Relaxed structures: NaCrSe2

In NaCrSe2, one Cr atom in 9 was replaced by Mn, Co or Ni. All runs used one cell of 36 atoms, in which the atoms and the lattice relaxed.

NaCrSe2 (P-3m1), spin-polarized, relaxed in r2SCAN:
{"group": "P-3m1", "cell": {"a": 3.749, "c": 6.837}, "sites": [["Cr", "1b", 0, 0, 0.5], ["Na", "1a", 0, 0, 0], ["Se", "2d", "1/3", "2/3", 0.7014]]}

NaCrSe2 (P-3m1), spin-polarized, relaxed in r2SCAN+rVV10:
{"group": "P-3m1", "cell": {"a": 3.732, "c": 6.794}, "sites": [["Cr", "1b", 0, 0, 0.5], ["Na", "1a", 0, 0, 0], ["Se", "2d", "1/3", "2/3", 0.7027]]}

NaCrSe2 (P-3m1), spin-polarized, relaxed in r2SCAN0:
{"group": "P-3m1", "cell": {"a": 3.736, "c": 6.839}, "sites": [["Cr", "1b", 0, 0, 0.5], ["Na", "1a", 0, 0, 0], ["Se", "2d", "1/3", "2/3", 0.702]]}

Mn substituting for Cr in NaCrSe2 (P-3m1), 1 in 9, spin-polarized, relaxed in r2SCAN:
{"group": "R-3m", "cell": {"a": 11.263, "c": 20.536}, "sites": [["Cr", "6c", 0, 0, 0.333], ["Cr", "18f", 0, 0.3336, 0], ["Mn", "3a", 0, 0, 0], ["Na", "3b", 0, 0, 0.5], ["Na", "6c", 0, 0, 0.166], ["Na", "18g", 0, 0.3327, 0.5], ["Se", "18h", 0.1069, 0.5535, 0.7345], ["Se", "18h", 0.1109, 0.2219, 0.4001], ["Se", "18h", 0.1111, 0.5555, 0.4006]]}

Mn substituting for Cr in NaCrSe2 (P-3m1), 1 in 9, spin-polarized, relaxed in PBEsol:
{"group": "R-3m", "cell": {"a": 11.129, "c": 20.454}, "sites": [["Cr", "6c", 0, 0, 0.333], ["Cr", "18f", 0, 0.3334, 0], ["Mn", "3a", 0, 0, 0], ["Na", "3b", 0, 0, 0.5], ["Na", "6c", 0, 0, 0.1662], ["Na", "18g", 0, 0.3327, 0.5], ["Se", "18h", 0.1079, 0.5539, 0.7332], ["Se", "18h", 0.111, 0.222, 0.3988], ["Se", "18h", 0.111, 0.5555, 0.3993]]}

Mn substituting for Cr in NaCrSe2 (P-3m1), 1 in 9, spin-polarized, relaxed in r2SCAN+rVV10:
{"group": "R-3m", "cell": {"a": 11.209, "c": 20.407}, "sites": [["Cr", "6c", 0, 0, 0.333], ["Cr", "18f", 0, 0.3336, 0], ["Mn", "3a", 0, 0, 0], ["Na", "3b", 0, 0, 0.5], ["Na", "6c", 0, 0, 0.1659], ["Na", "18g", 0, 0.3327, 0.5], ["Se", "18h", 0.107, 0.5535, 0.7349], ["Se", "18h", 0.1109, 0.2219, 0.4006], ["Se", "18h", 0.1111, 0.5555, 0.4011]]}

Co substituting for Cr in NaCrSe2 (P-3m1), 1 in 9, spin-polarized, relaxed in r2SCAN:
{"group": "R-3m", "cell": {"a": 11.204, "c": 20.465}, "sites": [["Co", "3a", 0, 0, 0], ["Cr", "6c", 0, 0, 0.3338], ["Cr", "18f", 0, 0.332, 0], ["Na", "3b", 0, 0, 0.5], ["Na", "6c", 0, 0, 0.1664], ["Na", "18g", 0, 0.3344, 0.5], ["Se", "18h", 0.1072, 0.2144, 0.0647], ["Se", "18h", 0.1108, 0.5554, 0.0678], ["Se", "18h", 0.1111, 0.2221, 0.7338]]}

Co substituting for Cr in NaCrSe2 (P-3m1), 1 in 9, spin-polarized, relaxed in PBEsol:
{"group": "R-3m", "cell": {"a": 11.076, "c": 20.381}, "sites": [["Co", "3a", 0, 0, 0], ["Cr", "6c", 0, 0, 0.3338], ["Cr", "18f", 0, 0.332, 0], ["Na", "3b", 0, 0, 0.5], ["Na", "6c", 0, 0, 0.1666], ["Na", "18g", 0, 0.3345, 0.5], ["Se", "18h", 0.1069, 0.2138, 0.0632], ["Se", "18h", 0.1106, 0.5553, 0.0665], ["Se", "18h", 0.111, 0.222, 0.7325]]}

Co substituting for Cr in NaCrSe2 (P-3m1), 1 in 9, spin-polarized, relaxed in r2SCAN+rVV10:
{"group": "R-3m", "cell": {"a": 11.148, "c": 20.342}, "sites": [["Co", "3a", 0, 0, 0], ["Cr", "6c", 0, 0, 0.3338], ["Cr", "18f", 0, 0.3321, 0], ["Na", "3b", 0, 0, 0.5], ["Na", "6c", 0, 0, 0.1665], ["Na", "18g", 0, 0.3344, 0.5], ["Se", "18h", 0.1072, 0.2144, 0.0651], ["Se", "18h", 0.1108, 0.5554, 0.0682], ["Se", "18h", 0.111, 0.2221, 0.7343]]}

Co substituting for Cr in NaCrSe2 (P-3m1), 1 in 9, spin-polarized, relaxed in r2SCAN0:
{"group": "R-3m", "cell": {"a": 11.163, "c": 20.477}, "sites": [["Co", "3a", 0, 0, 0], ["Cr", "6c", 0, 0, 0.3337], ["Cr", "18f", 0, 0.3321, 0], ["Na", "3b", 0, 0, 0.5], ["Na", "6c", 0, 0, 0.1664], ["Na", "18g", 0, 0.3343, 0.5], ["Se", "18h", 0.1075, 0.215, 0.0651], ["Se", "18h", 0.1109, 0.5554, 0.0679], ["Se", "18h", 0.1111, 0.2221, 0.7341]]}

Co substituting for Cr in NaCrSe2 (P-3m1), 1 in 9, spin-polarized, relaxed in HSE06:
{"group": "R-3m", "cell": {"a": 11.184, "c": 20.57}, "sites": [["Co", "3a", 0, 0, 0], ["Cr", "6c", 0, 0, 0.3338], ["Cr", "18f", 0, 0.332, 0], ["Na", "3b", 0, 0, 0.5], ["Na", "6c", 0, 0, 0.1666], ["Na", "18g", 0, 0.3344, 0.5], ["Se", "18h", 0.107, 0.214, 0.0642], ["Se", "18h", 0.1108, 0.5554, 0.0673], ["Se", "18h", 0.1111, 0.2221, 0.7333]]}

Ni substituting for Cr in NaCrSe2 (P-3m1), 1 in 9, spin-polarized, relaxed in r2SCAN:
{"group": "R-3m", "cell": {"a": 11.222, "c": 20.49}, "sites": [["Cr", "6c", 0, 0, 0.3333], ["Cr", "18f", 0, 0.3327, 0], ["Na", "3b", 0, 0, 0.5], ["Na", "6c", 0, 0, 0.1652], ["Na", "18g", 0, 0.3335, 0.5], ["Ni", "3a", 0, 0, 0], ["Se", "18h", 0.1102, 0.2204, 0.0658], ["Se", "18h", 0.111, 0.222, 0.4007], ["Se", "18h", 0.111, 0.2221, 0.7341]]}

Ni substituting for Cr in NaCrSe2 (P-3m1), 1 in 9, spin-polarized, relaxed in PBEsol:
{"group": "R-3m", "cell": {"a": 11.09, "c": 20.406}, "sites": [["Cr", "6c", 0, 0, 0.3333], ["Cr", "18f", 0, 0.3327, 0], ["Na", "3b", 0, 0, 0.5], ["Na", "6c", 0, 0, 0.1655], ["Na", "18g", 0, 0.3337, 0.5], ["Ni", "3a", 0, 0, 0], ["Se", "18h", 0.1095, 0.2191, 0.0643], ["Se", "18h", 0.111, 0.222, 0.7327], ["Se", "18h", 0.1111, 0.2221, 0.3994]]}

Ni substituting for Cr in NaCrSe2 (P-3m1), 1 in 9, spin-polarized, relaxed in r2SCAN+rVV10:
{"group": "R-3m", "cell": {"a": 11.17, "c": 20.359}, "sites": [["Cr", "6c", 0, 0, 0.3333], ["Cr", "18f", 0, 0.3327, 0], ["Na", "3b", 0, 0, 0.5], ["Na", "6c", 0, 0, 0.1652], ["Na", "18g", 0, 0.3335, 0.5], ["Ni", "3a", 0, 0, 0], ["Se", "18h", 0.1102, 0.2203, 0.0662], ["Se", "18h", 0.111, 0.222, 0.4012], ["Se", "18h", 0.111, 0.2221, 0.7345]]}
